Relaxed structures from a DFT study of Mg on Ge's site in GeSi (F-43m)

They can include metastable forms and reference structures, such as a clean host or a free molecule. Learned potentials proposed many of the starting structures, and made any amorphous part.

A periodic cell (Ge26MgSi27, atomic moments summing to 0.9 μB), relaxed in r2SCAN:
54
Lattice="-8.3202 0 8.3202 0 8.3202 8.3202 -8.3202 8.3202 0" pbc="T T T"
Ge -2.794 0.032 2.792
Ge -5.546 2.784 2.774
Ge -8.304 5.532 2.807
Si -4.161 4.179 4.158
Si -6.924 6.96 4.159
Si -9.699 9.723 4.165
Ge -5.531 0.032 5.525
Ge -2.776 2.786 5.543
Ge -5.55 5.558 5.547
Ge -8.319 8.328 5.55
Ge -11.088 5.55 5.552
Si -6.939 4.164 6.924
Si -9.703 6.943 6.938
Si -4.161 6.963 6.918
Si -12.475 9.722 6.94
Si -6.931 9.722 6.932
Si -9.705 12.488 6.934
Ge -5.561 2.774 8.319
Ge -13.833 5.531 8.336
Ge -8.321 5.544 8.319
Ge -2.807 5.537 8.297
Ge -11.091 8.327 8.321
Ge -5.549 8.327 8.319
Ge -8.32 11.1 8.32
Mg -8.309 16.497 8.337
Si -9.713 4.164 9.703
Si -6.939 6.943 9.701
Si -12.481 6.959 9.717
Si -15.221 9.732 9.743
Si -9.709 9.721 9.709
Si -4.162 9.726 9.695
Si -12.5 12.47 9.703
Si -6.935 12.489 9.705
Si -9.837 15.118 9.842
Ge -8.316 2.776 11.082
Ge -11.091 5.559 11.091
Ge -5.553 5.553 11.086
Ge -8.321 8.327 11.091
Ge -13.858 8.361 11.102
Ge -11.094 11.108 11.097
Si -9.721 6.963 12.48
Si -12.474 9.716 12.486
Si -6.946 9.728 12.477
Si -15.259 12.473 12.463
Si -9.696 12.47 12.501
Si -12.48 15.252 12.482
Ge -8.34 5.54 13.835
Ge -11.089 8.368 13.871
Ge -13.864 11.108 13.866
Ge -8.342 11.086 13.882
Si -15.121 15.122 15.127
Si -9.706 9.705 15.251
Si -12.456 12.467 15.263
Ge -11.076 11.084 16.622

A periodic cell (Ge26MgSi27, charge +2), relaxed in r2SCAN:
54
Lattice="-8.3202 0 8.3202 0 8.3202 8.3202 -8.3202 8.3202 0" pbc="T T T"
Ge -5.521 5.53 0.036
Ge -2.811 0.059 2.784
Ge -0.034 2.779 2.757
Ge -8.285 5.53 2.8
Ge -2.785 5.532 2.767
Ge -5.528 8.318 2.792
Si -4.171 4.154 4.15
Si -6.931 6.945 4.177
Si -9.703 9.706 4.175
Ge -5.541 0.059 5.51
Ge -2.786 2.777 5.535
Ge -5.555 5.531 5.537
Ge -0.061 5.544 5.504
Ge -5.56 11.099 5.543
Ge -11.089 5.554 5.552
Ge -8.325 8.32 5.55
Si -6.96 4.163 6.917
Si -9.708 6.939 6.934
Si -4.197 6.953 6.904
Si -12.468 9.704 6.937
Si -6.945 9.712 6.926
Si -9.714 12.462 6.927
Ge -5.568 2.777 8.279
Ge -8.333 5.545 8.31
Ge -2.815 5.547 8.258
Ge -11.092 8.321 8.316
Ge -5.57 8.32 8.305
Ge -8.331 11.093 8.31
Ge -2.77 11.083 8.313
Mg -8.302 16.537 8.332
Si -9.721 4.163 9.686
Si -12.464 6.944 9.71
Si -6.96 6.942 9.683
Si -9.716 9.713 9.695
Si -4.192 9.711 9.677
Si -12.509 12.461 9.714
Si -6.946 12.46 9.694
Si -15.157 9.762 9.81
Si -9.895 15.056 9.891
Ge -5.579 5.56 11.064
Ge -8.338 8.321 11.073
Ge -11.099 11.099 11.081
Ge -5.556 11.094 11.087
Si -9.738 6.953 12.447
Si -6.967 9.714 12.449
Si -12.48 9.714 12.481
Si -15.249 12.462 12.457
Si -9.723 12.46 12.49
Si -12.491 15.211 12.471
Ge -11.109 8.335 13.856
Ge -8.338 11.086 13.868
Si -15.076 15.054 15.064
Si -9.757 9.711 15.2
Si -12.464 12.455 15.236

A periodic cell (Ge26MgSi27, charge -1, atomic moments summing to 0.5 μB), relaxed in r2SCAN:
54
Lattice="-8.3202 0 8.3202 0 8.3202 8.3202 -8.3202 8.3202 0" pbc="T T T"
Ge -2.781 0.029 2.775
Ge -5.548 2.785 2.77
Ge -8.326 5.537 2.799
Si -6.926 6.966 4.137
Si -9.696 9.732 4.15
Si -4.162 4.187 4.156
Ge -5.55 0.026 5.541
Ge -2.778 2.784 5.54
Ge -11.093 5.556 5.546
Ge -5.553 5.574 5.545
Ge -8.32 8.33 5.54
Si -6.93 4.165 6.925
Si -9.704 6.948 6.936
Si -4.145 6.965 6.92
Si -12.489 9.73 6.942
Si -6.928 9.724 6.925
Si -9.709 12.491 6.929
Ge -13.843 5.538 8.315
Ge -8.322 5.545 8.319
Ge -2.807 5.528 8.314
Ge -11.1 8.33 8.32
Ge -5.545 8.329 8.316
Ge -13.884 11.095 8.345
Ge -8.321 11.101 8.317
Mg -8.332 16.509 8.323
Si -9.714 4.163 9.71
Si -6.936 6.945 9.703
Si -12.501 6.964 9.714
Si -15.28 9.716 9.682
Si -9.712 9.723 9.71
Si -4.156 9.735 9.688
Si -12.502 12.469 9.691
Si -6.936 12.498 9.703
Si -9.813 15.139 9.8
Ge -11.092 5.574 11.087
Ge -5.547 5.553 11.091
Ge -8.322 8.329 11.096
Ge -13.885 8.392 11.073
Ge -16.612 11.099 11.078
Ge -11.103 11.107 11.102
Si -9.717 6.963 12.495
Si -12.48 9.694 12.479
Si -6.949 9.735 12.483
Si -15.268 12.474 12.459
Si -9.693 12.474 12.498
Si -12.483 15.274 12.479
Ge -8.32 5.533 13.836
Ge -11.08 8.388 13.879
Ge -13.856 11.109 13.854
Ge -8.352 11.099 13.88
Si -15.169 15.148 15.16
Si -9.687 9.716 15.273
Si -12.464 12.478 15.266
Ge -11.082 11.101 16.605

A periodic cell (Ge26MgSi27, charge +1, atomic moments summing to 0.4 μB), relaxed in r2SCAN:
54
Lattice="-8.3202 0 8.3202 0 8.3202 8.3202 -8.3202 8.3202 0" pbc="T T T"
Ge -5.507 5.534 0.026
Ge -2.79 0.063 2.784
Ge -5.546 2.785 2.774
Ge -8.295 5.534 2.813
Si -4.161 4.172 4.158
Si -6.921 6.958 4.165
Si -9.691 9.722 4.172
Ge -5.537 0.064 5.53
Ge -2.775 2.788 5.544
Ge -5.548 5.558 5.545
Ge -11.083 5.56 5.558
Ge -8.315 8.331 5.553
Si -6.942 4.166 6.923
Si -9.7 6.947 6.941
Si -4.167 6.964 6.913
Si -12.467 9.722 6.948
Si -6.93 9.723 6.931
Si -9.705 12.479 6.935
Ge -11.074 2.772 8.304
Ge -5.563 2.784 8.312
Ge -8.321 5.55 8.319
Ge -2.81 5.545 8.287
Ge -11.088 8.331 8.326
Ge -5.553 8.33 8.314
Ge -8.321 11.103 8.32
Mg -8.302 16.494 8.341
Si -9.714 4.166 9.701
Si -6.944 6.947 9.696
Si -12.475 6.958 9.72
Si -15.215 9.733 9.748
Si -9.711 9.723 9.71
Si -4.171 9.727 9.685
Si -12.503 12.463 9.71
Si -6.935 12.478 9.705
Si -9.862 15.079 9.871
Ge -8.322 2.786 11.08
Ge -11.093 5.558 11.093
Ge -5.561 5.563 11.079
Ge -8.326 8.331 11.088
Ge -13.86 8.36 11.101
Ge -11.099 11.11 11.099
Si -9.725 6.963 12.474
Si -12.474 9.704 12.486
Si -6.956 9.728 12.469
Si -15.251 12.464 12.461
Si -9.706 12.462 12.504
Si -12.481 15.233 12.48
Ge -8.349 5.545 13.83
Ge -11.085 8.373 13.876
Ge -13.861 11.11 13.862
Ge -8.341 11.094 13.885
Si -15.092 15.081 15.099
Si -9.7 9.697 15.256
Si -12.453 12.459 15.253

A periodic cell (Ge26MgSi27, charge -2), relaxed in r2SCAN:
54
Lattice="-8.3202 0 8.3202 0 8.3202 8.3202 -8.3202 8.3202 0" pbc="T T T"
Ge -5.551 2.807 2.758
Si -4.157 4.207 4.149
Si -6.933 6.967 4.12
Si -9.712 9.738 4.141
Ge -2.767 2.808 5.543
Ge -5.552 5.59 5.542
Ge -8.321 8.339 5.528
Si -6.926 4.173 6.916
Si -9.71 6.95 6.918
Si -4.133 6.967 6.925
Si -12.487 9.738 6.918
Si -6.932 9.736 6.92
Si -9.701 12.532 6.931
Ge -5.542 2.791 8.332
Ge -8.314 5.562 8.308
Ge -11.099 8.338 8.306
Ge -5.541 8.342 8.311
Ge -8.32 11.122 8.314
Ge -11.1 13.881 8.348
Mg -8.337 16.582 8.332
Si -9.705 4.174 9.699
Si -12.506 6.965 9.692
Si -6.928 6.955 9.704
Si -9.71 9.731 9.7
Si -4.15 9.739 9.702
Si -15.249 9.761 9.692
Si -12.484 12.491 9.677
Si -6.935 12.534 9.692
Si -9.788 15.246 9.778
Ge -5.545 5.545 11.086
Ge -11.085 5.59 11.074
Ge -8.313 8.345 11.093
Ge -2.805 8.315 11.117
Ge -13.879 8.391 11.068
Ge -16.611 11.104 11.08
Ge -11.098 11.115 11.092
Ge -8.357 13.883 11.088
Si -9.703 6.967 12.493
Si -12.474 9.702 12.466
Si -6.924 9.741 12.484
Si -15.277 12.49 12.46
Si -9.684 12.494 12.479
Si -12.49 15.281 12.481
Ge -5.535 8.317 13.849
Ge -13.857 11.111 13.842
Ge -16.608 13.876 13.847
Ge -11.079 8.389 13.869
Ge -8.344 11.11 13.857
Ge -11.1 13.865 13.855
Si -9.704 9.757 15.243
Si -15.207 15.243 15.192
Si -12.472 12.484 15.266
Ge -11.088 11.107 16.603
Ge -13.858 13.877 16.592

A periodic cell (Ge63MgSi64, atomic moments summing to 1 μB), relaxed in r2SCAN:
128
Lattice="-11.0936 0 11.0936 0 11.0936 11.0936 -11.0936 11.0936 0" pbc="T T T"
Ge -5.543 5.541 0
Ge -8.29 8.296 0.011
Ge -2.797 0.015 2.795
Ge -5.547 2.773 2.773
Ge -8.319 5.546 2.775
Ge -11.085 8.295 2.806
Si -4.161 4.163 4.158
Si -6.934 6.938 4.16
Si -9.699 9.712 4.169
Si -12.474 12.484 4.165
Ge -5.549 0.002 5.547
Ge -2.775 2.775 5.547
Ge -5.548 5.549 5.546
Ge -0.001 5.542 5.543
Ge -13.865 8.32 5.549
Ge -5.547 11.093 5.548
Ge -8.321 8.317 5.553
Ge -11.091 11.094 5.551
Si -6.936 4.163 6.932
Si -9.709 6.929 6.935
Si -4.162 6.938 6.931
Si -12.48 9.71 6.935
Si -6.932 9.708 6.932
Si -15.257 12.481 6.932
Si -9.706 12.485 6.936
Si -12.483 15.257 6.931
Ge -8.3 0.015 8.297
Ge -5.547 2.775 8.319
Ge -13.864 5.541 8.323
Ge -8.326 5.541 8.325
Ge -2.776 5.548 8.318
Ge -16.638 8.321 8.322
Ge -11.094 8.319 8.318
Ge -5.551 8.318 8.322
Ge -0.011 8.305 8.294
Ge -13.869 11.095 8.318
Ge -8.32 11.092 8.319
Ge -11.096 13.871 8.319
Si -9.717 4.148 9.706
Si -12.48 6.935 9.707
Si -6.937 6.93 9.707
Si -15.252 9.711 9.707
Si -9.708 9.707 9.706
Si -4.166 9.718 9.695
Si -18.023 12.483 9.714
Si -12.482 12.483 9.705
Si -6.937 12.485 9.704
Si -15.256 15.257 9.704
Si -9.705 15.255 9.704
Si -12.479 18.021 9.708
Ge -11.095 5.543 11.092
Ge -5.551 5.542 11.092
Ge -13.869 8.319 11.093
Ge -8.321 8.319 11.093
Ge -2.798 8.306 11.082
Ge -16.637 11.094 11.097
Ge -11.095 11.094 11.092
Ge -5.55 11.095 11.09
Ge -19.411 13.87 11.102
Ge -13.868 13.87 11.091
Ge -8.32 13.87 11.095
Ge -11.094 16.635 11.093
Mg -11.092 22.135 11.096
Si -12.481 4.148 12.471
Si -15.252 6.93 12.479
Si -9.711 6.934 12.476
Si -18.019 9.713 12.489
Si -12.481 9.707 12.48
Si -6.937 9.712 12.476
Si -15.252 12.485 12.482
Si -9.708 12.482 12.48
Si -4.163 12.487 12.468
Si -18.025 15.257 12.478
Si -12.484 15.255 12.482
Si -6.932 15.256 12.481
Si -15.272 18.013 12.482
Si -9.708 18.019 12.48
Si -20.723 12.512 12.561
Si -12.59 20.683 12.603
Ge -13.862 5.541 13.861
Ge -8.326 5.543 13.861
Ge -16.635 8.318 13.866
Ge -11.094 8.319 13.866
Ge -5.552 8.323 13.863
Ge -19.379 11.104 13.903
Ge -13.868 11.093 13.867
Ge -8.32 11.094 13.867
Ge -22.177 13.872 13.872
Ge -16.645 13.866 13.867
Ge -11.092 13.87 13.867
Ge -13.869 16.644 13.868
Si -9.711 9.712 15.25
Si -18.032 18.023 15.249
Si -12.48 6.93 15.251
Si -15.255 9.708 15.255
Si -18.005 12.477 15.277
Si -12.483 12.485 15.25
Si -6.934 12.48 15.253
Si -15.255 15.25 15.255
Si -20.804 15.258 15.258
Si -9.706 15.257 15.256
Si -12.48 18.007 15.275
Si -15.266 20.793 15.265
Ge -13.865 8.318 16.636
Ge -8.325 8.322 16.635
Ge -11.098 11.095 16.637
Ge -19.415 13.867 16.635
Ge -13.867 13.867 16.645
Ge -8.321 13.866 16.64
Ge -16.642 16.642 16.64
Ge -11.095 16.635 16.645
Si -12.492 9.718 18.021
Si -15.276 12.477 18.005
Si -9.719 12.487 18.024
Si -18.026 15.25 18.027
Si -12.476 15.26 18.02
Si -20.801 18.013 18.009
Si -15.25 18.022 18.031
Si -18.017 20.792 18.015
Ge -13.899 11.117 19.382
Ge -16.636 13.867 19.414
Ge -11.12 13.872 19.404
Ge -19.413 16.644 19.412
Si -12.538 12.5 20.74
Si -20.68 20.683 20.689
Si -15.26 15.259 20.804
Si -18.006 18.008 20.8
Ge -13.875 13.871 22.162

A periodic cell (Ge63MgSi64, charge -1, atomic moments summing to 0.5 μB), relaxed in r2SCAN:
128
Lattice="-11.0936 0 11.0936 0 11.0936 11.0936 -11.0936 11.0936 0" pbc="T T T"
Ge -5.545 5.544 -0.001
Ge -2.769 0.003 2.769
Ge -8.319 5.544 2.775
Ge -11.096 8.296 2.799
Si -9.702 9.723 4.147
Si -12.467 12.49 4.146
Si -4.158 4.164 4.157
Si -6.934 6.94 4.16
Ge -5.548 0.006 5.547
Ge -2.771 2.768 5.54
Ge -11.095 5.543 5.55
Ge -5.548 5.547 5.546
Ge -0.001 5.543 5.544
Ge -13.863 8.323 5.543
Ge -8.325 8.33 5.541
Ge -11.094 11.095 5.541
Si -6.937 4.164 6.936
Si -9.705 6.939 6.931
Si -4.162 6.94 6.933
Si -12.479 9.713 6.932
Si -6.932 9.712 6.93
Si -15.254 12.485 6.934
Si -9.707 12.483 6.929
Si -12.483 15.253 6.929
Ge -8.327 0.002 8.325
Ge -5.555 2.768 8.324
Ge -13.867 5.549 8.32
Ge -8.328 5.546 8.326
Ge -2.777 5.542 8.317
Ge -16.644 8.323 8.324
Ge -11.094 8.322 8.32
Ge -5.544 8.329 8.323
Ge -13.866 11.095 8.321
Ge -8.319 11.097 8.319
Ge -11.093 13.867 8.317
Si -9.711 4.149 9.709
Si -12.48 6.936 9.708
Si -6.933 6.938 9.704
Si -15.256 9.713 9.708
Si -9.706 9.712 9.705
Si -4.149 9.722 9.699
Si -18.043 12.489 9.721
Si -12.481 12.486 9.707
Si -6.929 12.483 9.706
Si -15.259 15.252 9.704
Si -9.708 15.256 9.707
Si -12.485 18.023 9.702
Ge -11.094 5.544 11.094
Ge -5.55 5.543 11.093
Ge -19.389 8.296 11.091
Ge -13.868 8.322 11.093
Ge -8.32 8.322 11.093
Ge -2.801 8.294 11.093
Ge -16.647 11.095 11.094
Ge -11.094 11.096 11.093
Ge -5.542 11.094 11.093
Ge -19.409 13.883 11.126
Ge -13.87 13.867 11.095
Ge -8.319 13.867 11.091
Ge -11.095 16.642 11.093
Mg -11.093 22.146 11.097
Si -12.478 4.15 12.477
Si -15.256 6.938 12.483
Si -9.708 6.936 12.479
Si -18.041 9.722 12.486
Si -12.483 9.712 12.482
Si -6.934 9.713 12.478
Si -20.774 12.518 12.511
Si -15.259 12.483 12.48
Si -9.708 12.486 12.48
Si -4.147 12.489 12.466
Si -18.022 15.266 12.475
Si -12.481 15.255 12.48
Si -6.931 15.254 12.482
Si -15.271 18.01 12.473
Si -9.705 18.025 12.483
Si -12.557 20.681 12.554
Ge -13.861 5.546 13.86
Ge -8.319 5.55 13.868
Ge -16.646 8.33 13.862
Ge -11.095 8.321 13.867
Ge -5.544 8.323 13.862
Ge -19.408 11.136 13.873
Ge -13.869 11.097 13.869
Ge -8.322 11.095 13.866
Ge -22.155 13.885 13.875
Ge -16.646 13.869 13.868
Ge -11.096 13.867 13.869
Ge -5.541 13.863 13.863
Ge -13.867 16.643 13.868
Si -12.484 6.938 15.255
Si -15.257 9.711 15.255
Si -9.709 9.712 15.254
Si -18.018 12.473 15.263
Si -12.481 12.483 15.258
Si -6.935 12.486 15.252
Si -20.806 15.267 15.26
Si -15.254 15.253 15.254
Si -9.706 15.254 15.257
Si -18.028 18.035 15.253
Si -12.472 18.011 15.27
Si -15.255 20.806 15.255
Ge -13.864 8.329 16.644
Ge -8.325 8.323 16.643
Ge -16.641 11.104 16.64
Ge -11.095 11.094 16.645
Ge -19.412 13.869 16.635
Ge -13.869 13.869 16.646
Ge -8.325 13.862 16.647
Ge -16.64 16.644 16.64
Si -12.488 9.721 18.038
Si -15.263 12.472 18.018
Si -9.722 12.49 18.04
Si -18.027 15.253 18.027
Si -12.474 15.266 18.021
Si -20.809 18.01 18.01
Si -15.253 18.033 18.028
Si -18.027 20.806 18.026
Ge -11.093 8.294 19.386
Ge -13.874 11.135 19.407
Ge -16.635 13.869 19.412
Ge -11.128 13.881 19.409
Ge -19.413 16.643 19.413
Si -20.731 20.683 20.726
Si -12.508 12.513 20.773
Si -15.259 15.266 20.807
Si -18.012 18.011 20.809
Ge -13.872 13.882 22.154

A periodic cell (Ge63MgSi64, charge +1, atomic moments summing to 0.4 μB), relaxed in r2SCAN:
128
Lattice="-11.0936 0 11.0936 0 11.0936 11.0936 -11.0936 11.0936 0" pbc="T T T"
Ge -5.543 5.541 0.004
Ge -8.291 8.299 0.015
Ge -2.786 0.026 2.781
Ge -5.544 2.772 2.77
Ge -8.315 5.541 2.778
Ge -11.08 8.296 2.807
Ge -5.543 8.316 2.775
Si -4.158 4.157 4.157
Si -6.931 6.93 4.162
Si -9.697 9.708 4.171
Si -12.471 12.481 4.163
Ge -5.548 0.016 5.545
Ge -8.323 2.772 5.549
Ge -2.774 2.773 5.545
Ge -5.546 5.541 5.547
Ge -0.008 5.543 5.542
Ge -13.861 8.326 5.548
Ge -2.775 8.319 5.545
Ge -11.092 11.092 5.547
Ge -5.546 11.093 5.548
Ge -8.321 13.865 5.546
Ge -11.091 5.541 5.551
Ge -8.318 8.315 5.551
Si -6.937 4.157 6.935
Si -9.707 6.929 6.936
Si -4.162 6.932 6.931
Si -12.477 9.709 6.938
Si -6.934 9.705 6.933
Si -15.251 12.48 6.937
Si -9.707 12.478 6.934
Si -12.483 15.25 6.933
Ge -8.314 0.026 8.307
Ge -5.549 2.773 8.32
Ge -13.867 5.549 8.32
Ge -8.327 5.539 8.325
Ge -2.778 5.543 8.316
Ge -16.64 8.326 8.326
Ge -11.093 8.318 8.321
Ge -5.548 8.319 8.319
Ge -0.016 8.308 8.293
Ge -13.865 11.094 8.322
Ge -8.319 11.093 8.319
Ge -11.094 13.867 8.319
Ge -5.547 13.867 8.318
Ge -8.325 16.643 8.323
Si -9.72 4.145 9.704
Si -12.479 6.93 9.708
Si -6.939 6.931 9.703
Si -15.249 9.709 9.71
Si -9.708 9.707 9.705
Si -4.166 9.717 9.693
Si -18.025 12.481 9.716
Si -12.48 12.482 9.707
Si -6.935 12.479 9.705
Si -15.255 15.249 9.705
Si -9.71 15.25 9.709
Si -12.483 18.016 9.704
Ge -8.32 2.781 11.1
Ge -11.094 5.543 11.093
Ge -5.552 5.543 11.085
Ge -13.866 8.318 11.094
Ge -8.323 8.319 11.09
Ge -2.797 8.311 11.076
Ge -16.641 11.091 11.095
Ge -11.095 11.094 11.092
Ge -5.549 11.093 11.09
Ge -13.869 13.867 11.094
Ge -8.32 13.867 11.092
Ge -11.094 16.644 11.093
Mg -11.089 22.139 11.098
Si -12.481 4.144 12.468
Si -15.251 6.93 12.48
Si -9.711 6.933 12.476
Si -18.018 9.709 12.49
Si -12.482 9.707 12.479
Si -6.94 9.709 12.474
Si -15.254 12.477 12.479
Si -9.71 12.482 12.478
Si -4.161 12.486 12.462
Si -12.479 15.25 12.477
Si -6.933 15.249 12.48
Si -18.024 15.255 12.483
Si -15.272 18.008 12.483
Si -9.704 18.013 12.485
Si -20.722 12.512 12.562
Si -12.59 20.661 12.607
Ge -13.862 5.539 13.86
Ge -8.325 5.548 13.863
Ge -11.097 8.319 13.864
Ge -5.551 8.327 13.859
Ge -19.384 11.101 13.898
Ge -13.868 11.093 13.867
Ge -8.323 11.095 13.863
Ge -22.178 13.875 13.87
Ge -16.642 13.865 13.865
Ge -11.095 13.867 13.867
Ge -13.865 16.643 13.863
Si -12.484 6.931 15.248
Si -9.713 9.71 15.246
Si -6.938 12.481 15.248
Si -15.254 9.705 15.253
Si -18.008 12.476 15.273
Si -12.483 12.48 15.252
Si -9.707 15.249 15.254
Si -20.799 15.256 15.259
Si -15.256 15.251 15.251
Si -18.03 18.024 15.251
Si -12.483 18.002 15.276
Si -15.263 20.788 15.261
Ge -8.328 8.326 16.636
Ge -11.098 11.093 16.637
Ge -13.87 13.868 16.639
Ge -16.642 16.645 16.639
Si -12.494 9.717 18.02
Si -15.271 12.476 18.009
Si -9.726 12.487 18.025
Si -18.028 15.251 18.026
Si -12.484 15.258 18.017
Si -20.798 18.007 18.007
Si -15.253 18.026 18.028
Si -18.02 20.788 18.017
Ge -13.89 11.119 19.39
Ge -11.126 13.875 19.406
Si -12.529 12.493 20.748
Si -20.677 20.66 20.686
Si -15.261 15.258 20.796
Si -18.006 18.003 20.797
Ge -13.873 13.874 22.157

A periodic cell (Ge63MgSi64, charge -2), relaxed in r2SCAN:
128
Lattice="-11.0936 0 11.0936 0 11.0936 11.0936 -11.0936 11.0936 0" pbc="T T T"
Si -9.711 9.714 4.137
Si -12.479 12.484 4.138
Si -4.16 4.163 4.16
Si -6.936 6.942 4.157
Ge -5.548 5.555 5.547
Ge -8.33 8.333 5.54
Ge -11.095 11.099 5.534
Ge -13.861 13.864 5.542
Si -6.934 4.163 6.934
Si -9.704 6.933 6.929
Si -4.157 6.941 6.936
Si -12.48 9.711 6.926
Si -6.931 9.705 6.93
Si -15.261 12.485 6.927
Si -9.708 12.483 6.928
Si -12.485 15.264 6.929
Ge -8.326 5.547 8.326
Ge -11.096 8.32 8.317
Ge -5.541 8.331 8.329
Ge -13.873 11.096 8.315
Ge -8.318 11.097 8.318
Ge -16.645 13.864 8.327
Ge -11.095 13.875 8.317
Ge -13.858 16.655 8.33
Si -9.707 4.145 9.707
Si -12.481 6.93 9.707
Si -6.929 6.933 9.706
Si -15.262 9.711 9.707
Si -9.705 9.706 9.705
Si -4.139 9.712 9.71
Si -18.048 12.484 9.708
Si -12.483 12.483 9.704
Si -6.928 12.483 9.709
Si -15.258 15.264 9.703
Si -9.708 15.263 9.707
Si -12.477 18.057 9.711
Ge -11.095 5.538 11.093
Ge -13.872 8.321 11.092
Ge -8.317 8.32 11.097
Ge -16.654 11.098 11.094
Ge -11.094 11.096 11.094
Ge -5.534 11.098 11.095
Ge -19.407 13.88 11.124
Ge -13.871 13.874 11.092
Ge -8.318 13.874 11.095
Ge -16.642 16.643 11.103
Ge -11.094 16.657 11.094
Ge -13.881 19.407 11.13
Mg -11.093 22.171 11.098
Si -12.48 4.144 12.48
Si -15.258 6.932 12.483
Si -9.708 6.928 12.48
Si -18.05 9.713 12.477
Si -12.482 9.706 12.483
Si -6.926 9.711 12.48
Si -20.761 12.521 12.517
Si -15.259 12.483 12.479
Si -9.703 12.483 12.484
Si -4.139 12.484 12.479
Si -18.019 15.264 12.466
Si -12.48 15.262 12.48
Si -6.929 15.263 12.485
Si -15.266 18.019 12.47
Si -9.712 18.057 12.476
Si -12.528 20.758 12.528
Ge -13.861 5.546 13.861
Ge -16.647 8.332 13.858
Ge -11.091 8.32 13.871
Ge -19.404 11.133 13.878
Ge -13.87 11.098 13.87
Ge -8.315 11.095 13.873
Ge -22.155 13.878 13.872
Ge -16.648 13.872 13.868
Ge -11.093 13.874 13.87
Ge -5.542 13.864 13.861
Ge -19.413 16.634 13.869
Ge -13.871 16.649 13.87
Ge -8.33 16.655 13.857
Ge -16.635 19.415 13.873
Ge -11.131 19.405 13.882
Ge -13.878 22.161 13.876
Si -12.482 6.932 15.258
Si -15.257 9.706 15.257
Si -9.707 9.71 15.262
Si -18.015 12.471 15.266
Si -12.479 12.483 15.26
Si -6.927 12.486 15.261
Si -20.816 15.264 15.261
Si -15.251 15.251 15.252
Si -9.703 15.264 15.257
Si -18.03 18.028 15.251
Si -12.471 18.017 15.268
Si -15.262 20.819 15.262
Ge -13.858 8.332 16.646
Ge -16.641 11.1 16.641
Ge -19.413 13.872 16.633
Ge -13.868 13.872 16.649
Ge -8.328 13.864 16.645
Ge -22.178 16.643 16.64
Ge -16.641 16.64 16.641
Ge -11.101 16.643 16.643
Ge -19.409 19.415 16.647
Ge -13.873 19.415 16.635
Ge -16.642 22.178 16.641
Ge -11.093 11.098 16.655
Si -12.478 9.712 18.05
Si -15.265 12.47 18.016
Si -9.708 12.484 18.049
Si -18.029 15.251 18.03
Si -12.466 15.264 18.019
Si -20.811 18.02 18.016
Si -15.251 18.028 18.031
Si -18.02 20.818 18.021
Ge -13.877 11.132 19.405
Ge -16.632 13.872 19.414
Ge -11.126 13.88 19.408
Ge -19.411 16.649 19.411
Ge -13.869 16.633 19.414
Ge -22.151 19.408 19.403
Ge -16.647 19.415 19.41
Ge -19.404 22.162 19.404
Si -12.514 12.519 20.764
Si -15.262 15.264 20.816
Si -18.015 18.019 20.811
Si -20.754 20.762 20.755
Ge -13.873 13.878 22.155
Ge -16.64 16.643 22.18
Ge -19.402 19.407 22.151
